Crystal record: Mo2Co3Pt (P-6m2)

Mo2Co3Pt was built from Mo2Ru3Ni (P-6m2; itself made from Ru by substitution) by replacing Ru by Co, then replacing Ni by Pt.

Method
Our DFT code relaxed the cell in r2SCAN, with our DFT code's soft PAW datasets, plane waves to 500 eV, Gaussian smearing of 0.1 eV. A copy was also relaxed with the hybrid HSE06 (our DFT code) and PBEsol (our DFT code).

Computing times, on virtual CPUs of a shared AMD EPYC server
Method | k-points | One run
r2SCAN (our DFT code) | 18×18×3 | 2.1 min on 1 CPU
PBEsol (our DFT code) | 18×18×3 | 75 s on 1 CPU
r2SCAN (our DFT code, second run) | 18×18×3 | 73 s on 1 CPU
r2SCAN-L (VASP) | 18×18×3 | not given
HSE06 (our DFT code) | 15×15×3 | 64 s on 16 CPUs
HSE12 (our DFT code) | 15×15×3 | 49 s on 16 CPUs
PBEsol+DMFT (w2dynamics) | 24×24×4 | not given
One run is the wall time to compute the 6-atom cell from scratch, at fixed geometry with those k-points, plus any analysis of its bands, orbitals and charges, which differs between methods. DMFT's k-points and times are for primitive cells, which can have fewer atoms, and one run covers its bands and all the iterations of its loop.

r2SCAN tends to overstate a metal's moments. HSE06 tends to make a metal's bands too wide and its moments too large, so a GGA is often nearer to measurement. The density of states is a broadened average over interpolated bands, and can be 20% or more from the value at the Fermi level itself. The spins were started parallel, and another order may lie lower.

Structure
The crystal is hexagonal (P-6m2). Its primitive cell in POSCAR format:
Mo2Co3Pt
1.0
1.3427 2.3257 0
1.3427 -2.3257 0
0 0 -12.7741
Pt Mo Co
1 2 3
Direct
0 0 0
0 0 0.6663
0 0 0.3337
0.3333 0.6667 0.8306
0.3333 0.6667 0.1694
0.3333 0.6667 0.5

Properties
Formation energy (eV/atom): r2SCAN gives 0.180, PBEsol gives 0.117
Spin moment per atom (μB): r2SCAN gives 0.74, HSE06 gives 1.06, PBEsol gives 0.38
Volume per atom (Å³): r2SCAN gives 13.30, PBEsol gives 12.83
Bulk modulus (GPa): PBEsol gives 254
Density of states at E_F (states/eV per atom): r2SCAN gives 0.80, HSE06 gives 0.66, PBEsol gives 1.04

It has no band gap in r2SCAN. It has none in HSE06 or HSE12 either. The force field EAM disagrees on the bulk modulus, giving 157 GPa. The hybrid HSE12 in our DFT code disagrees on the spin moment per atom, giving 1.34 μB. PBEsol in the program GPAW has no result, as it didn't converge within the allowed steps. Dynamical mean-field theory (PBEsol+DMFT in w2dynamics; U = 7.3 eV and J = 0.88 eV on Co d; U = 3.2 eV and J = 0.53 eV on Mo d) describes the paramagnet at 600 K. Such results depend on U and J. The paramagnet is a Fermi liquid. It has a mass enhancement of 1.8 and no large unscreened d moment.

Stability
At 0 K, r2SCAN finds no imaginary vibration at the zone centre, though HSE06 finds it unstable, with imaginary vibration at the zone centre (down to 424i cm⁻¹). In r2SCAN it is unstable against its elements.